Relaxed structures from a DFT study of Co on B's site in BN (F-43m)

They can include metastable forms and reference structures, such as a clean host or a free molecule. Learned potentials proposed many of the starting structures, and made any amorphous part.

A periodic cell (B63CoN64, charge -2, net moment 2 μB), relaxed in HSE06:
128
Lattice="-7.2194 0 7.2194 0 7.2194 7.2194 -7.2194 7.2194 0" pbc="T T T"
N -2.706 2.706 2.706
N -4.513 4.512 2.706
N -6.32 6.321 2.711
N -8.118 8.117 2.711
B -3.61 3.609 3.611
B -5.422 5.421 3.606
B -7.219 7.219 3.602
B -9.017 9.016 3.606
N -4.513 2.705 4.514
N -6.318 4.513 4.512
N -2.706 4.512 4.514
N -8.123 6.316 4.513
N -4.514 6.318 4.512
N -9.925 8.12 4.512
N -6.316 8.122 4.513
N -8.121 9.924 4.512
B -5.421 3.606 5.422
B -7.222 5.413 5.414
B -3.606 5.421 5.421
B -9.026 7.216 5.414
B -5.413 7.221 5.414
B -10.832 9.017 5.422
B -7.217 9.025 5.414
B -9.017 10.831 5.422
N -6.321 2.713 6.319
N -8.123 4.514 6.316
N -4.513 4.514 6.317
N -9.924 6.315 6.316
N -6.317 6.317 6.318
N -2.713 6.321 6.32
N -11.726 8.116 6.319
N -8.121 8.12 6.318
N -4.515 8.123 6.316
N -9.925 9.924 6.317
N -6.316 9.923 6.316
N -8.117 11.724 6.32
B -7.221 3.602 7.223
B -9.026 5.412 7.22
B -5.413 5.413 7.224
B -10.837 7.217 7.223
B -7.219 7.219 7.221
B -3.602 7.221 7.223
B -9.026 9.025 7.223
B -5.412 9.026 7.22
B -10.829 10.829 7.23
B -7.217 10.835 7.223
B -12.627 9.032 7.259
B -9.031 12.625 7.259
N -8.12 2.715 8.12
N -9.925 4.513 8.122
N -6.316 4.514 8.123
N -11.724 6.319 8.12
N -8.121 6.317 8.122
N -4.514 6.316 8.123
N -9.924 8.122 8.123
N -6.318 8.12 8.122
N -2.715 8.119 8.12
N -8.123 9.924 8.123
N -4.513 9.925 8.122
N -11.706 9.951 8.123
N -9.952 11.706 8.123
N -6.319 11.722 8.12
N -13.399 8.261 8.261
N -8.259 13.396 8.261
B -9.018 3.607 9.02
B -10.831 5.42 9.02
B -7.218 5.412 9.028
B -9.026 7.22 9.028
B -5.413 7.217 9.028
B -12.633 7.251 9.025
B -14.407 9.025 9.025
B -10.829 9.027 9.031
B -7.22 9.026 9.028
B -3.607 9.017 9.02
B -12.63 10.829 9.032
B -9.028 10.828 9.032
B -5.421 10.83 9.02
B -10.829 12.629 9.032
B -7.251 12.632 9.025
B -9.024 14.406 9.025
N -8.122 4.514 9.927
N -9.925 6.317 9.926
N -6.316 6.316 9.926
N -8.122 8.122 9.925
N -4.514 8.12 9.927
N -9.928 9.927 9.926
N -6.317 9.924 9.927
N -11.73 11.73 9.926
N -11.707 8.122 9.951
N -13.535 9.95 9.951
N -8.123 11.707 9.95
N -9.95 13.534 9.95
B -9.018 5.421 10.837
B -10.831 7.23 10.829
B -7.219 7.219 10.841
B -12.629 9.028 10.83
B -9.03 9.03 10.828
B -5.421 9.017 10.836
B -14.428 10.826 10.828
B -10.829 10.828 10.831
B -7.231 10.831 10.828
B -12.628 12.627 10.828
B -9.029 12.628 10.83
B -10.826 14.427 10.828
N -8.118 6.321 11.731
N -9.955 8.125 11.703
N -6.321 8.117 11.731
N -11.731 9.926 11.73
N -8.125 9.955 11.702
N -13.533 11.702 11.702
N -9.927 11.731 11.73
N -11.703 13.532 11.703
B -9.043 7.259 12.625
B -10.831 9.033 12.632
B -7.259 9.043 12.626
B -12.625 10.826 12.632
B -9.033 10.831 12.632
B -14.399 12.614 12.625
B -10.826 12.624 12.632
B -12.615 14.398 12.625
N -8.292 8.293 13.385
N -13.366 13.363 13.385
N -9.958 9.957 13.537
N -11.7 11.7 13.536
Co -7.219 7.218 14.373
B -9.03 9.03 14.415
B -10.829 10.829 14.428
B -12.628 12.627 14.415

A periodic cell (B63CoN64, charge -4), relaxed in HSE06:
128
Lattice="-7.2194 0 7.2194 0 7.2194 7.2194 -7.2194 7.2194 0" pbc="T T T"
N -2.705 2.704 2.703
N -4.514 4.514 2.703
N -6.32 6.32 2.72
N -8.119 8.117 2.72
B -3.61 3.609 3.609
B -5.426 5.425 3.606
B -7.22 7.218 3.603
B -9.012 9.012 3.606
N -4.513 2.705 4.511
N -6.318 4.513 4.512
N -2.706 4.513 4.511
N -8.124 6.314 4.514
N -4.513 6.317 4.511
N -9.925 8.12 4.512
N -6.315 8.123 4.514
N -8.121 9.925 4.512
B -5.425 3.605 5.427
B -7.223 5.41 5.411
B -3.606 5.424 5.427
B -9.028 7.216 5.411
B -5.41 7.222 5.41
B -10.833 9.013 5.427
B -7.215 9.028 5.41
B -9.014 10.833 5.427
N -6.319 2.723 6.319
N -8.123 4.515 6.314
N -4.513 4.512 6.316
N -9.923 6.315 6.314
N -6.317 6.317 6.317
N -2.723 6.318 6.319
N -11.715 8.12 6.319
N -8.121 8.121 6.317
N -4.515 8.122 6.314
N -9.926 9.925 6.317
N -6.316 9.923 6.314
N -8.12 11.715 6.319
B -7.219 3.601 7.22
B -9.028 5.41 7.216
B -5.409 5.409 7.224
B -10.837 7.219 7.22
B -7.219 7.219 7.221
B -3.602 7.218 7.22
B -12.657 9 7.24
B -9.029 9.029 7.224
B -5.41 9.028 7.216
B -10.829 10.828 7.236
B -7.22 10.838 7.221
B -9 12.657 7.24
N -8.116 2.72 8.117
N -9.926 4.513 8.119
N -6.314 4.515 8.123
N -11.718 6.322 8.117
N -8.12 6.317 8.12
N -4.516 6.314 8.123
N -9.923 8.123 8.123
N -6.318 8.121 8.12
N -2.721 8.116 8.118
N -8.124 9.923 8.123
N -4.514 9.925 8.119
N -11.705 9.951 8.124
N -9.953 11.705 8.124
N -6.322 11.717 8.117
N -13.385 8.273 8.274
N -8.272 13.384 8.274
B -9.012 3.605 9.013
B -10.832 5.426 9.013
B -7.215 5.409 9.029
B -12.662 7.238 8.998
B -9.029 7.223 9.029
B -5.41 7.215 9.029
B -14.421 8.995 8.998
B -10.835 9.03 9.033
B -7.224 9.028 9.029
B -3.606 9.012 9.013
B -12.627 10.822 9.033
B -9.03 10.835 9.033
B -5.426 10.832 9.014
B -10.822 12.627 9.033
B -7.238 12.662 8.997
B -8.997 14.419 8.999
N -8.121 4.512 9.924
N -9.926 6.317 9.924
N -6.315 6.314 9.922
N -8.124 8.123 9.922
N -4.513 8.12 9.923
N -9.927 9.927 9.927
N -6.318 9.925 9.923
N -11.731 11.731 9.927
N -11.705 8.125 9.953
N -13.533 9.952 9.953
N -8.125 11.704 9.954
N -9.954 13.533 9.953
B -9.013 5.425 10.833
B -10.829 7.238 10.831
B -7.219 7.219 10.838
B -12.627 9.03 10.824
B -9.029 9.029 10.837
B -5.425 9.013 10.833
B -14.419 10.828 10.831
B -10.829 10.829 10.832
B -7.239 10.828 10.831
B -12.629 12.628 10.838
B -9.031 12.627 10.823
B -10.829 14.42 10.831
N -8.119 6.319 11.714
N -9.953 8.123 11.704
N -6.319 8.118 11.714
N -11.73 9.927 11.73
N -8.124 9.952 11.704
N -13.535 11.704 11.704
N -9.927 11.73 11.731
N -11.705 13.534 11.704
B -10.822 9.03 12.63
B -12.627 10.836 12.63
B -9.03 10.821 12.63
B -10.837 12.627 12.63
B -8.998 7.236 12.662
B -7.235 8.995 12.664
B -14.422 12.661 12.663
B -12.661 14.421 12.663
N -8.275 8.275 13.383
N -13.383 13.382 13.382
N -9.954 9.953 13.533
N -11.704 11.703 13.533
Co -7.218 7.219 14.427
B -8.991 8.99 14.425
B -10.829 10.828 14.417
B -12.668 12.667 14.424

A periodic cell (B63CoN64, charge -3, net moment 1 μB), relaxed in HSE06:
128
Lattice="-7.2194 0 7.2194 0 7.2194 7.2194 -7.2194 7.2194 0" pbc="T T T"
N -2.706 2.706 2.705
N -4.513 4.513 2.705
N -6.321 6.32 2.709
N -8.118 8.117 2.71
B -3.61 3.609 3.607
B -5.422 5.42 3.602
B -7.219 7.219 3.599
B -9.017 9.017 3.601
N -4.514 2.705 4.513
N -6.319 4.513 4.511
N -2.706 4.513 4.513
N -8.122 6.316 4.514
N -4.514 6.317 4.511
N -9.925 8.12 4.511
N -6.316 8.122 4.514
N -8.121 9.925 4.512
B -5.423 3.605 5.429
B -7.221 5.412 5.416
B -3.606 5.421 5.428
B -9.027 7.218 5.416
B -5.412 7.22 5.416
B -10.832 9.016 5.428
B -7.218 9.026 5.416
B -9.017 10.833 5.428
N -6.323 2.715 6.321
N -8.123 4.515 6.315
N -4.513 4.511 6.317
N -9.923 6.315 6.315
N -6.318 6.317 6.317
N -2.715 6.322 6.32
N -11.723 8.115 6.32
N -8.121 8.121 6.317
N -4.516 8.123 6.315
N -9.926 9.926 6.317
N -6.316 9.923 6.315
N -8.115 11.723 6.32
B -7.22 3.603 7.218
B -9.027 5.411 7.217
B -5.412 5.411 7.219
B -10.835 7.218 7.218
B -7.219 7.219 7.218
B -3.603 7.22 7.218
B -12.635 9.022 7.249
B -9.028 9.027 7.219
B -5.412 9.026 7.217
B -10.829 10.829 7.228
B -7.218 10.835 7.219
B -9.025 12.632 7.25
N -8.118 2.715 8.119
N -9.925 4.513 8.121
N -6.315 4.514 8.123
N -11.723 6.32 8.12
N -8.121 6.317 8.121
N -4.515 6.315 8.123
N -9.924 8.122 8.123
N -6.318 8.12 8.121
N -2.716 8.118 8.12
N -8.123 9.923 8.123
N -4.513 9.925 8.121
N -11.705 9.951 8.126
N -9.952 11.706 8.126
N -6.321 11.723 8.12
N -13.396 8.261 8.265
N -8.261 13.397 8.261
B -9.017 3.606 9.024
B -10.831 5.421 9.024
B -7.217 5.411 9.033
B -9.027 7.221 9.033
B -5.412 7.217 9.033
B -12.633 7.253 9.028
B -14.405 9.023 9.027
B -10.829 9.03 9.035
B -7.221 9.026 9.033
B -3.607 9.016 9.024
B -12.628 10.828 9.036
B -9.03 10.83 9.036
B -5.423 10.831 9.024
B -10.828 12.628 9.036
B -7.253 12.633 9.026
B -9.023 14.406 9.025
N -8.121 4.512 9.926
N -9.926 6.317 9.926
N -6.316 6.315 9.923
N -8.123 8.122 9.923
N -4.513 8.121 9.926
N -9.927 9.927 9.926
N -6.318 9.925 9.926
N -11.731 11.73 9.926
N -11.708 8.124 9.951
N -13.534 9.949 9.951
N -8.125 11.709 9.95
N -9.949 13.533 9.95
B -9.017 5.421 10.831
B -10.83 7.232 10.826
B -7.218 7.219 10.835
B -12.629 9.029 10.827
B -9.03 9.03 10.825
B -5.423 9.016 10.831
B -14.425 10.827 10.826
B -10.829 10.829 10.827
B -7.233 10.831 10.826
B -12.628 12.627 10.825
B -9.03 12.628 10.827
B -10.827 14.425 10.825
N -8.117 6.321 11.729
N -9.955 8.126 11.702
N -6.322 8.117 11.728
N -11.731 9.927 11.73
N -8.126 9.954 11.702
N -13.532 11.702 11.701
N -9.927 11.731 11.73
N -11.703 13.532 11.701
B -9.037 7.255 12.637
B -10.83 9.031 12.634
B -7.255 9.032 12.64
B -12.626 10.828 12.634
B -9.032 10.829 12.634
B -14.402 12.62 12.637
B -10.828 12.626 12.634
B -12.625 14.405 12.639
N -8.294 8.291 13.388
N -13.363 13.361 13.385
N -9.958 9.957 13.535
N -11.699 11.699 13.534
Co -7.213 7.217 14.375
B -9.029 9.027 14.412
B -10.828 10.828 14.423
B -12.628 12.627 14.411

A periodic cell (B63CoN64, charge +1, net moment 1 μB), relaxed in DD-RSH-CAM:
128
Lattice="-7.2194 0 7.2194 0 7.2194 7.2194 -7.2194 7.2194 0" pbc="T T T"
B -0.011 1.841 1.835
B -1.81 3.614 1.812
B -3.605 5.408 1.812
B -5.38 7.206 1.834
N -2.711 2.706 2.71
N -4.512 4.507 2.709
N -6.319 6.313 2.703
N -8.124 8.119 2.703
B -3.612 0.002 3.611
B -5.417 1.802 3.615
B -1.811 1.806 3.615
B -7.217 3.606 3.611
B -3.612 3.606 3.614
B -0.006 3.607 3.611
B -9.026 5.411 3.619
B -5.412 5.406 3.615
B -1.807 5.411 3.616
B -7.222 7.216 3.615
B -3.611 7.211 3.611
B -5.416 9.022 3.618
N -4.514 2.704 4.514
N -6.317 4.51 4.511
N -2.709 4.509 4.514
N -8.123 6.315 4.511
N -4.515 6.312 4.511
N -9.928 8.121 4.511
N -6.32 8.117 4.51
N -8.126 9.923 4.511
B -9.031 3.618 5.415
B -5.414 3.612 5.412
B -10.82 5.407 5.415
B -7.219 5.413 5.417
B -3.616 5.41 5.412
B -9.025 7.218 5.417
B -5.418 7.215 5.416
B -1.844 7.231 5.392
B -10.827 9.023 5.413
B -7.223 9.02 5.417
B -3.623 9.026 5.415
B -9.028 10.821 5.412
B -5.412 10.814 5.415
B -7.205 12.592 5.391
N -6.321 2.709 6.317
N -8.124 4.513 6.317
N -4.514 4.51 6.315
N -9.925 6.314 6.317
N -6.319 6.315 6.316
N -2.713 6.316 6.318
N -11.73 8.117 6.317
N -8.123 8.118 6.316
N -4.517 8.119 6.317
N -9.929 9.923 6.314
N -6.319 9.92 6.316
N -8.122 11.723 6.317
B -5.383 1.837 7.206
B -7.223 3.617 7.222
B -3.612 3.607 7.21
B -9.025 5.413 7.225
B -5.419 5.414 7.22
B -1.841 5.376 7.207
B -10.822 7.214 7.223
B -7.221 7.216 7.222
B -3.621 7.218 7.222
B -9.024 9.019 7.22
B -5.418 9.019 7.225
B -7.22 10.816 7.222
B -3.611 10.826 7.222
N -8.127 2.714 8.122
N -9.927 4.511 8.127
N -6.32 4.513 8.121
N -11.725 6.311 8.122
N -8.123 6.315 8.124
N -4.517 6.315 8.122
N -9.925 8.117 8.121
N -6.32 8.118 8.123
N -2.717 8.122 8.122
N -11.719 9.938 8.125
N -8.123 9.92 8.121
N -4.515 9.922 8.127
N -9.943 11.713 8.125
N -6.316 11.719 8.122
N -13.427 8.233 8.231
N -8.234 13.419 8.231
B -5.417 3.619 9.025
B -7.224 5.415 9.028
B -3.623 5.412 9.025
B -9.024 7.214 9.028
B -5.419 7.218 9.028
B -10.819 9.021 9.025
B -7.219 9.018 9.028
B -3.618 9.025 9.031
B -9.025 10.814 9.026
B -5.413 10.818 9.031
B -1.843 7.226 9.054
B -7.212 12.591 9.055
N -8.125 4.512 9.931
N -9.926 6.312 9.931
N -6.32 6.315 9.928
N -11.72 8.121 9.937
N -8.123 8.118 9.928
N -4.517 8.12 9.93
N -13.536 9.938 9.937
N -9.929 9.923 9.924
N -6.318 9.92 9.931
N -11.734 11.729 9.924
N -8.126 11.714 9.938
N -9.942 13.531 9.937
B -5.415 5.41 10.822
B -7.221 7.216 10.834
B -9.027 9.023 10.822
B -10.831 10.826 10.828
N -8.119 6.319 11.742
N -9.948 8.124 11.714
N -6.324 8.114 11.741
N -11.735 9.922 11.727
N -8.128 9.944 11.713
N -13.534 11.708 11.713
N -9.927 11.73 11.728
N -11.714 13.528 11.714
B -7.238 9.06 12.61
B -12.599 14.42 12.611
N -8.265 8.264 13.444
N -13.397 13.388 13.444
N -9.956 9.951 13.536
N -11.706 11.7 13.536
Co -7.221 7.216 14.405
B -9.073 9.07 14.428
B -12.589 12.582 14.428

A periodic cell (B63CoN64, charge -1, net moment 3 μB), relaxed in DD-RSH-CAM:
128
Lattice="-7.2194 0 7.2194 0 7.2194 7.2194 -7.2194 7.2194 0" pbc="T T T"
N -2.706 2.706 2.705
N -4.513 4.513 2.704
N -6.319 6.319 2.709
N -8.119 8.118 2.71
B -3.61 3.609 3.61
B -5.418 5.416 3.609
B -7.219 7.218 3.607
B -9.021 9.021 3.609
N -4.513 2.706 4.512
N -6.318 4.512 4.512
N -2.707 4.512 4.512
N -8.123 6.315 4.512
N -4.513 6.317 4.512
N -9.925 8.12 4.512
N -6.316 8.122 4.512
N -8.121 9.925 4.512
B -5.417 3.608 5.418
B -7.221 5.414 5.415
B -3.609 5.417 5.418
B -9.025 7.218 5.415
B -5.414 7.22 5.415
B -10.83 9.021 5.418
B -7.218 9.024 5.415
B -9.021 10.83 5.418
N -6.319 2.71 6.319
N -8.122 4.513 6.315
N -4.513 4.513 6.317
N -9.925 6.316 6.315
N -6.317 6.317 6.316
N -2.711 6.319 6.319
N -11.728 8.118 6.319
N -8.121 8.121 6.317
N -4.513 8.122 6.315
N -9.926 9.925 6.316
N -6.316 9.925 6.315
N -8.118 11.727 6.319
B -7.219 3.606 7.221
B -9.025 5.413 7.219
B -5.414 5.413 7.221
B -10.833 7.219 7.221
B -7.219 7.219 7.22
B -3.606 7.218 7.221
Co 0 7.219 7.218
B -9.025 9.024 7.221
B -5.414 9.025 7.219
B -10.829 10.829 7.228
B -7.22 10.832 7.221
B -12.61 9.047 7.256
B -9.047 12.609 7.256
N -8.118 2.711 8.117
N -9.926 4.512 8.12
N -6.315 4.513 8.122
N -11.728 6.32 8.118
N -8.121 6.317 8.12
N -4.513 6.315 8.122
N -9.925 8.122 8.122
N -6.317 8.121 8.12
N -2.711 8.118 8.118
N -8.123 9.924 8.122
N -4.513 9.925 8.12
N -11.706 9.952 8.121
N -9.952 11.705 8.121
N -6.32 11.727 8.117
N -13.391 8.268 8.267
N -8.267 13.389 8.267
B -9.021 3.608 9.022
B -10.83 5.417 9.022
B -7.218 5.413 9.026
B -9.025 7.22 9.026
B -5.414 7.218 9.026
B -12.61 7.255 9.049
B -14.403 9.047 9.049
B -10.825 9.029 9.031
B -7.22 9.024 9.026
B -3.609 9.021 9.022
B -12.628 10.833 9.031
B -9.03 10.824 9.031
B -5.418 10.829 9.022
B -10.833 12.628 9.031
B -7.255 12.61 9.049
B -9.047 14.403 9.049
N -8.121 4.513 9.925
N -9.926 6.317 9.925
N -6.315 6.315 9.924
N -8.123 8.123 9.924
N -4.513 8.12 9.925
N -9.927 9.926 9.926
N -6.318 9.925 9.925
N -11.731 11.731 9.926
N -11.705 8.121 9.952
N -13.536 9.952 9.952
N -8.122 11.705 9.952
N -9.952 13.536 9.952
B -9.021 5.417 10.831
B -10.829 7.227 10.831
B -7.219 7.219 10.833
B -12.628 9.029 10.835
B -9.03 9.03 10.825
B -5.417 9.02 10.831
B -14.431 10.828 10.83
B -10.829 10.829 10.83
B -7.228 10.828 10.83
B -12.628 12.627 10.826
B -9.03 12.628 10.835
B -10.829 14.43 10.83
N -8.118 6.32 11.726
N -9.952 8.123 11.705
N -6.32 8.118 11.727
N -11.731 9.926 11.73
N -8.123 9.952 11.705
N -13.535 11.705 11.705
N -9.927 11.731 11.73
N -11.706 13.534 11.705
B -9.048 7.254 12.611
B -10.834 9.029 12.63
B -7.255 9.048 12.611
B -12.628 10.823 12.63
B -9.03 10.834 12.63
B -14.403 12.609 12.611
B -10.824 12.628 12.63
B -12.61 14.402 12.611
N -8.269 8.269 13.388
N -13.39 13.388 13.388
N -9.952 9.951 13.535
N -11.706 11.705 13.535
B -9.047 9.047 14.404
B -10.829 10.828 14.43
B -12.61 12.61 14.403

A periodic cell (B63CoN64, charge -2, net moment 2 μB), relaxed in DD-RSH-CAM:
128
Lattice="-7.2194 0 7.2194 0 7.2194 7.2194 -7.2194 7.2194 0" pbc="T T T"
N -2.706 2.705 2.705
N -4.514 4.512 2.705
N -6.321 6.321 2.711
N -8.117 8.117 2.711
B -3.61 3.609 3.61
B -5.422 5.421 3.606
B -7.219 7.219 3.602
B -9.017 9.016 3.606
N -4.513 2.705 4.513
N -6.319 4.513 4.513
N -2.706 4.512 4.513
N -8.123 6.315 4.513
N -4.515 6.319 4.512
N -9.925 8.119 4.512
N -6.316 8.123 4.513
N -8.119 9.924 4.512
B -5.42 3.607 5.421
B -7.222 5.413 5.414
B -3.606 5.421 5.42
B -9.025 7.216 5.414
B -5.414 7.222 5.414
B -10.832 9.017 5.421
B -7.217 9.024 5.414
B -9.017 10.831 5.421
N -6.321 2.713 6.319
N -8.122 4.514 6.316
N -4.513 4.514 6.318
N -9.924 6.316 6.316
N -6.317 6.317 6.317
N -2.712 6.321 6.32
N -11.727 8.116 6.319
N -8.121 8.12 6.318
N -4.515 8.123 6.316
N -9.925 9.925 6.318
N -6.316 9.923 6.315
N -8.116 11.724 6.32
B -7.221 3.601 7.223
B -9.026 5.412 7.219
B -5.413 5.413 7.224
B -10.837 7.217 7.223
B -7.219 7.218 7.221
B -3.602 7.221 7.223
B -9.026 9.025 7.224
B -5.413 9.026 7.22
B -10.829 10.829 7.232
B -7.217 10.835 7.223
B -12.624 9.035 7.265
B -9.034 12.622 7.265
N -8.119 2.714 8.119
N -9.925 4.513 8.121
N -6.316 4.513 8.123
N -11.724 6.32 8.119
N -8.121 6.317 8.121
N -4.513 6.315 8.123
N -9.925 8.122 8.123
N -6.318 8.12 8.122
N -2.714 8.118 8.119
N -8.124 9.924 8.123
N -4.513 9.925 8.12
N -11.705 9.953 8.123
N -9.953 11.705 8.123
N -6.32 11.724 8.118
N -13.389 8.27 8.269
N -8.269 13.386 8.27
B -9.018 3.607 9.019
B -10.832 5.42 9.019
B -7.217 5.412 9.028
B -9.025 7.221 9.028
B -5.413 7.216 9.027
B -12.632 7.257 9.027
B -14.401 9.026 9.026
B -10.829 9.028 9.033
B -7.221 9.026 9.027
B -3.607 9.017 9.019
B -12.629 10.828 9.033
B -9.029 10.828 9.033
B -5.421 10.83 9.018
B -10.83 12.628 9.033
B -7.256 12.631 9.027
B -9.026 14.401 9.027
N -8.121 4.514 9.926
N -9.925 6.318 9.925
N -6.316 6.316 9.925
N -8.122 8.123 9.925
N -4.513 8.119 9.925
N -9.928 9.926 9.927
N -6.318 9.924 9.926
N -11.731 11.73 9.927
N -11.705 8.121 9.953
N -13.536 9.952 9.953
N -8.122 11.706 9.953
N -9.952 13.535 9.952
B -9.019 5.42 10.835
B -10.83 7.231 10.83
B -7.219 7.219 10.84
B -12.628 9.029 10.83
B -9.031 9.031 10.828
B -5.42 9.017 10.835
B -14.426 10.827 10.829
B -10.829 10.828 10.831
B -7.232 10.831 10.829
B -12.627 12.626 10.828
B -9.03 12.628 10.831
B -10.827 14.425 10.829
N -8.118 6.321 11.729
N -9.955 8.124 11.703
N -6.321 8.118 11.729
N -11.731 9.926 11.73
N -8.124 9.955 11.703
N -13.534 11.702 11.703
N -9.927 11.73 11.73
N -11.703 13.533 11.703
B -9.044 7.262 12.622
B -10.832 9.033 12.632
B -7.262 9.044 12.623
B -12.625 10.826 12.632
B -9.033 10.831 12.632
B -14.396 12.613 12.622
B -10.826 12.624 12.632
B -12.614 14.395 12.622
N -8.29 8.291 13.378
N -13.368 13.365 13.378
N -9.957 9.956 13.537
N -11.701 11.701 13.537
Co -7.219 7.218 14.387
B -9.027 9.028 14.41
B -10.829 10.829 14.425
B -12.63 12.629 14.411

A periodic cell (B63CoN64, charge -4), relaxed in DD-RSH-CAM:
128
Lattice="-7.2194 0 7.2194 0 7.2194 7.2194 -7.2194 7.2194 0" pbc="T T T"
Co -7.219 7.219 0.026
N -2.706 2.704 2.703
N -4.513 4.513 2.704
N -6.32 6.321 2.715
N -8.118 8.117 2.713
B -3.609 3.609 3.611
B -5.422 5.422 3.61
B -7.219 7.219 3.608
B -9.016 9.015 3.61
N -4.512 2.708 4.51
N -6.317 4.512 4.511
N -2.707 4.511 4.51
N -8.123 6.315 4.513
N -4.514 6.317 4.511
N -9.925 8.121 4.511
N -6.316 8.123 4.514
N -8.121 9.925 4.51
B -5.42 3.605 5.418
B -7.223 5.41 5.407
B -3.609 5.421 5.417
B -9.029 7.217 5.406
B -5.41 7.221 5.407
B -10.829 9.017 5.417
B -7.217 9.027 5.407
B -9.018 10.831 5.417
N -6.319 2.716 6.318
N -8.123 4.515 6.315
N -4.514 4.513 6.314
N -9.923 6.315 6.315
N -6.318 6.316 6.316
N -2.72 6.317 6.316
N -11.719 8.121 6.317
N -8.121 8.12 6.316
N -4.516 8.123 6.315
N -9.925 9.925 6.314
N -6.314 9.922 6.314
N -8.12 11.72 6.318
B -7.221 3.6 7.226
B -9.027 5.411 7.221
B -5.409 5.409 7.226
B -10.832 7.219 7.224
B -7.219 7.218 7.224
B -3.607 7.219 7.224
B -9.03 9.029 7.225
B -5.412 9.027 7.222
B -10.829 10.829 7.236
B -7.217 10.835 7.225
B -9.029 12.633 7.25
B -12.629 9.024 7.251
N -8.116 2.715 8.115
N -9.926 4.511 8.119
N -6.316 4.514 8.123
N -11.72 6.322 8.117
N -8.121 6.317 8.12
N -4.515 6.314 8.121
N -9.923 8.123 8.121
N -6.318 8.119 8.12
N -2.717 8.116 8.117
N -8.124 9.923 8.123
N -4.511 9.927 8.118
N -11.701 9.954 8.12
N -9.956 11.704 8.12
N -6.325 11.722 8.115
N -13.363 8.282 8.27
N -8.296 13.375 8.27
B -9.014 3.604 9.012
B -10.83 5.422 9.013
B -7.219 5.41 9.025
B -12.641 7.247 9.013
B -9.03 7.22 9.025
B -5.408 7.217 9.026
B -14.409 9.015 9.012
B -10.83 9.032 9.029
B -7.219 9.028 9.025
B -3.608 9.015 9.013
B -12.625 10.826 9.028
B -9.034 10.831 9.028
B -5.425 10.834 9.011
B -10.828 12.625 9.029
B -7.248 12.644 9.012
B -9.018 14.41 9.013
N -8.12 4.513 9.924
N -9.925 6.316 9.924
N -6.315 6.314 9.924
N -8.123 8.124 9.923
N -4.513 8.121 9.925
N -9.925 9.925 9.927
N -6.318 9.925 9.925
N -11.733 11.731 9.927
N -11.703 8.123 9.954
N -13.533 9.95 9.953
N -8.125 11.707 9.952
N -9.954 13.533 9.954
B -9.017 5.42 10.837
B -10.829 7.237 10.835
B -7.219 7.219 10.843
B -12.627 9.03 10.831
B -9.03 9.029 10.838
B -5.421 9.017 10.838
B -14.423 10.827 10.838
B -10.829 10.828 10.837
B -7.235 10.831 10.837
B -12.628 12.628 10.837
B -9.03 12.626 10.831
B -10.828 14.419 10.835
N -8.119 6.318 11.722
N -9.952 8.121 11.706
N -6.319 8.12 11.722
N -11.732 9.927 11.732
N -8.122 9.949 11.708
N -13.536 11.708 11.709
N -9.927 11.729 11.731
N -11.706 13.535 11.706
B -9.019 7.245 12.639
B -10.827 9.031 12.627
B -7.253 9.019 12.638
B -12.629 10.833 12.626
B -9.029 10.825 12.626
B -14.406 12.639 12.638
B -10.831 12.626 12.627
B -12.639 14.412 12.639
N -8.272 8.26 13.386
N -13.386 13.396 13.386
N -9.953 9.951 13.534
N -11.706 11.707 13.534
B -9.007 9.005 14.417
B -10.829 10.829 14.424
B -12.652 12.653 14.419
